YSc2InN4 (I-4m2)

The starting structure is that of YSc3N4 (I4/mmm), with 1/3 of the Sc replaced by In in one ordered arrangement.

Method
We optimised the atoms and lattice with plane-wave PBE in Quantum ESPRESSO, keeping the symmetry. For comparison we relaxed it with the machine-learned potential PET-OMAD-S.

Computing times, on virtual CPUs of a shared server
Method | k-points | One run
PBE (Quantum ESPRESSO) | 8×8×8 | 1.9 min on 4 CPUs
PET-OMAD-S | n/a | under 1 s on 1 CPU
One run is the wall time to compute the 8-atom cell from scratch, at fixed geometry with those k-points, plus any analysis of its bands, orbitals and charges, which differs between methods.

Structure
data_YSc2InN4
_symmetry_space_group_name_H-M 'I-4m2'
_symmetry_Int_Tables_number 119
_cell_length_a 4.674
_cell_length_b 4.674
_cell_length_c 9.328
_cell_angle_alpha 90
_cell_angle_beta 90
_cell_angle_gamma 90
loop_
_atom_site_label
_atom_site_fract_x
_atom_site_fract_y
_atom_site_fract_z
N1 0 0.5 0.0123
N2 0 0 0.2589
Sc1 0 0 0.5
Sc2 0 0.5 0.25
Y1 0 0 0
In1 0.5 0 0.25

Y has 6 N at 2.34 to 2.41 Å; Sc has 6 N at 2.22 to 2.34 Å; In has 6 N at 2.34 to 2.45 Å.

Stability
At 0 K, PBE in the program VASP finds no imaginary vibration at the zone centre.

Properties
Property | Method and value
Band gap (eV) | PBE gives 0.80
Formation energy (eV/atom) | PBE gives −1.257, PET-OMAD-S gives −1.414
Volume per atom (Å³) | PBE gives 12.74, PET-OMAD-S gives 12.34
Bulk modulus (GPa) | PET-OMAD-S gives 180
Harmonic-mean electron mass (m_e) | PBE gives 0.312
Harmonic-mean hole mass (m_e) | PBE gives 0.41
Shear modulus (GPa) | PET-OMAD-S gives 118
Highest TO phonon at Γ (cm⁻¹) | PET-OMAD-S gives 514

In PBE the gap is direct; the valence edge is mainly N p; the conduction edge is mainly Sc d and Y d.